Computed properties of Pd4Te3SeI8 (Cm)

Pd4Te3SeI8 was derived from PdTeI2 (P-1) by replacing 25% of the Te by Se in an ordered pattern.

VASP relaxed the cell in r2SCAN+D3(BJ), with PBE PAW potentials (Se, Pd, Te, I), a 450 eV cutoff, Gaussian smearing of 0.1 eV. That geometry also served for the hybrid HSE06+D3(BJ) (VASP).

Computing times, on virtual CPUs of a shared Intel Xeon server
Method | k-points | One run
r2SCAN+D3(BJ) (VASP) | 5×5×4 | 3.6 min on 12 CPUs
HSE06+D3(BJ) (VASP) | 3×3×2 | 14 min on 16 CPUs
One run is the wall time to compute the 16-atom cell from scratch, at fixed geometry with those k-points, plus any analysis of its bands, orbitals and charges, which differs between methods.

Spin-orbit coupling is left out of the properties listed below, though the crystal holds I and Te. The formation energy's elemental references include the I2 molecule.

data_Pd4Te3SeI8
_symmetry_space_group_name_H-M 'Cm'
_symmetry_Int_Tables_number 8
_cell_length_a 13.947
_cell_length_b 7.977
_cell_length_c 9.356
_cell_angle_alpha 90
_cell_angle_beta 111.16
_cell_angle_gamma 90
loop_
_atom_site_label
_atom_site_fract_x
_atom_site_fract_y
_atom_site_fract_z
Pd1 0.24 0 0.4784
Pd2 0.7494 0 0.4859
Pd3 0.0069 0.2625 0.5156
Se1 0.5579 0 0.3865
Te1 0.0413 0 0.3248
Te2 0.2049 0.2513 0.6489
I1 0.4357 0 0.7012
I2 0.958 0 0.6668
I3 0.3035 0.2456 0.3132
I4 0.7208 0 0.9169
I5 0.2312 0 0.9167
I6 0.0177 0.2444 0.0838

Property | r2SCAN+D3(BJ) | HSE06+D3(BJ)
Band gap (eV) | 0.06 | 0.27
Formation energy (eV/atom) | −0.434 | n/a
Volume per atom (Å³) | 30.34 | n/a

Its r2SCAN+D3(BJ) energy of mixing from PdTeI2 and PdSeI2 in the P21/m structure is −7 meV/atom.